Relaxed structures: La3PbC

In La3PbC, every La atom was replaced by Sc or Y. Each began in the structure of La3PbC, and the atoms and the lattice relaxed within its symmetry.

La3PbC (Pm-3m), relaxed in PBE (VASP):
{"group": "Pm-3m", "cell": {"a": 5.242}, "sites": [["C", "1b", 0.5, 0.5, 0.5], ["La", "3c", 0, 0.5, 0.5], ["Pb", "1a", 0, 0, 0]]}

La3PbC (Pm-3m), relaxed in LDA (Quantum ESPRESSO):
{"group": "Pm-3m", "cell": {"a": 5.126}, "sites": [["C", "1b", 0.5, 0.5, 0.5], ["La", "3c", 0, 0.5, 0.5], ["Pb", "1a", 0, 0, 0]]}

La3PbC (Pm-3m), relaxed in SCAN (VASP):
{"group": "Pm-3m", "cell": {"a": 5.227}, "sites": [["C", "1b", 0.5, 0.5, 0.5], ["La", "3c", 0, 0.5, 0.5], ["Pb", "1a", 0, 0, 0]]}

La3PbC (Pm-3m), relaxed in PBEsol (SIESTA):
{"group": "Pm-3m", "cell": {"a": 5.197}, "sites": [["C", "1b", 0.5, 0.5, 0.5], ["La", "3c", 0, 0.5, 0.5], ["Pb", "1a", 0, 0, 0]]}

Sc3PbC (Pm-3m), relaxed in PBE (VASP):
{"group": "Pm-3m", "cell": {"a": 4.564}, "sites": [["C", "1b", 0.5, 0.5, 0.5], ["Pb", "1a", 0, 0, 0], ["Sc", "3c", 0, 0.5, 0.5]]}

Sc3PbC (Pm-3m), relaxed in PBEsol (SIESTA):
{"group": "Pm-3m", "cell": {"a": 4.518}, "sites": [["C", "1b", 0.5, 0.5, 0.5], ["Pb", "1a", 0, 0, 0], ["Sc", "3c", 0, 0.5, 0.5]]}

Y3PbC (Pm-3m), relaxed in PBE (VASP):
{"group": "Pm-3m", "cell": {"a": 4.917}, "sites": [["C", "1b", 0.5, 0.5, 0.5], ["Pb", "1a", 0, 0, 0], ["Y", "3c", 0, 0.5, 0.5]]}

Y3PbC (Pm-3m), relaxed in LDA (Quantum ESPRESSO):
{"group": "Pm-3m", "cell": {"a": 4.811}, "sites": [["C", "1b", 0.5, 0.5, 0.5], ["Pb", "1a", 0, 0, 0], ["Y", "3c", 0, 0.5, 0.5]]}

Y3PbC (Pm-3m), relaxed in SCAN (VASP):
{"group": "Pm-3m", "cell": {"a": 4.9}, "sites": [["C", "1b", 0.5, 0.5, 0.5], ["Pb", "1a", 0, 0, 0], ["Y", "3c", 0, 0.5, 0.5]]}

Y3PbC (Pm-3m), held on the lattice of La3PbC, relaxed in PBE (VASP):
{"group": "Pm-3m", "cell": {"a": 5.242}, "sites": [["C", "1b", 0.5, 0.5, 0.5], ["Pb", "1a", 0, 0, 0], ["Y", "3c", 0, 0.5, 0.5]]}

Y3PbC (Pm-3m), held on the lattice of La3PbC, relaxed in PBEsol (SIESTA):
{"group": "Pm-3m", "cell": {"a": 5.197}, "sites": [["C", "1b", 0.5, 0.5, 0.5], ["Pb", "1a", 0, 0, 0], ["Y", "3c", 0, 0.5, 0.5]]}
